Ta2ReMoS8 (Cm)

This crystal was derived from WMoS4 (Pm; itself made from MoS2 by substitution) by replacing W by Ta, then replacing 50% of the Mo by Re in an ordered pattern.

GPAW relaxed the cell in PBE+D3(BJ), with GPAW's PBE PAW data sets, plane waves to 500 eV, Gaussian smearing of 0.1 eV, D3(BJ) dispersion.

Computing times, on virtual CPUs of a shared server
Method | k-points | One run
PBE+D3(BJ) (GPAW) | 6×6×5 | 3.2 min on 6 CPUs
r2SCAN+rVV10 (VASP) | 6×6×5 | not given
One run is the wall time to compute the 12-atom cell from scratch, at fixed geometry with those k-points, plus any analysis of its bands, orbitals and charges, which differs between methods.

The density of states is a broadened average over interpolated bands, and can be 20% or more from the value at the Fermi level itself. The orbitals' densities at the program's own Fermi level add up to more than the PBE+D3(BJ) density of states. Two such values in three are over 10% too low, and some by half. The formation energy's elemental references include the S8 molecule.

The crystal is monoclinic (Cm). Its primitive cell in extended XYZ format, in Å:
12
Lattice="0 6.4297 0 5.5724 -3.2149 -0.0069 -3.7078 0 -5.8915" pbc="T T T"
S 3.752 3.215 -1.568
S 3.736 0 -1.587
S 0.032 0 -4.314
S 0.046 3.215 -4.327
S 0.896 4.833 -1.538
S 0.896 1.597 -1.538
S 2.765 -1.617 -4.353
S 2.765 1.617 -4.353
Re 1.861 3.215 -5.894
Mo 1.849 0 -5.893
Ta -0.913 1.599 -5.889
Ta -0.913 -1.599 -5.889

Formation energy (eV/atom): PBE+D3(BJ) gives −1.073
Volume per atom (Å³): PBE+D3(BJ) gives 17.60
Density of states within 0.4 eV of E_F (states/eV per atom): PBE+D3(BJ) gives 0.24

It has no band gap in PBE+D3(BJ), and the states at the Fermi level are mainly Ta d, Mo d and S p.

Its PBE+D3(BJ) energy of mixing from TaMoS4 and TaReS4 in the Pm structure is −10 meV/atom.